Trigonal Al8P7N from first principles

Al8P7N was built from Al8P7As (R3m; itself made from AlP by substitution) by replacing As by N.

We optimised the atoms and lattice with plane-wave PBE in VASP, keeping the symmetry. We then ran r2SCAN (VASP) on the result. For comparison we relaxed it with the machine-learned potential MACE-MPA-0.

Computing times, on virtual CPUs of a shared server
Method | k-points | One run
PBE (VASP) | 10×10×10 | 3.6 min on 12 CPUs
r2SCAN (VASP) | 10×10×10 | 30 min on 12 CPUs
MACE-MPA-0 | n/a | under 1 s on 1 CPU
One run is the wall time to compute the 16-atom cell from scratch, at fixed geometry with those k-points, plus any analysis of its bands, orbitals and charges, which differs between methods.

A machine-learned potential finds that this structure, once disturbed, distorts and gains at least 29 meV per atom. The formation energy's elemental references include orthorhombic P.

The crystal is trigonal (R3m). Its primitive cell in extended XYZ format, in Å:
16
Lattice="1.9033 -3.2966 0 3.8065 0 0 -1.9033 -1.0989 24.8954" pbc="T T T"
Al 1.903 -3.297 0.34
Al 0 -2.198 22.04
Al 1.903 -3.297 18.825
Al 1.903 -1.099 15.609
Al 3.807 -2.198 12.393
Al 1.903 -3.297 9.176
Al 1.903 -1.099 5.962
Al 3.807 -2.198 2.717
P 1.903 -1.099 22.871
P 0 -2.198 19.662
P 1.903 -3.297 16.447
P 1.903 -1.099 13.231
P 3.807 -2.198 10.015
P 1.903 -3.297 6.799
P 1.903 -1.099 3.585
N 3.807 -2.198 0.82

At 0 K, MACE-MPA-0 finds it unstable, with imaginary vibration in a supercell of 64 atoms (down to 96i cm⁻¹).

Property | PBE | MACE-MPA-0 | r2SCAN
Band gap (eV) | 0.78 | n/a | 1.14
Formation energy (eV/atom) | −0.593 | −0.620 | n/a
Volume per atom (Å³) | 19.52 | 19.43 | n/a
Bulk modulus (GPa) | n/a | 98 | n/a
Harmonic-mean electron mass (m_e) | 0.320 | n/a | 0.376

In PBE the gap is direct; the valence edge is mainly P p.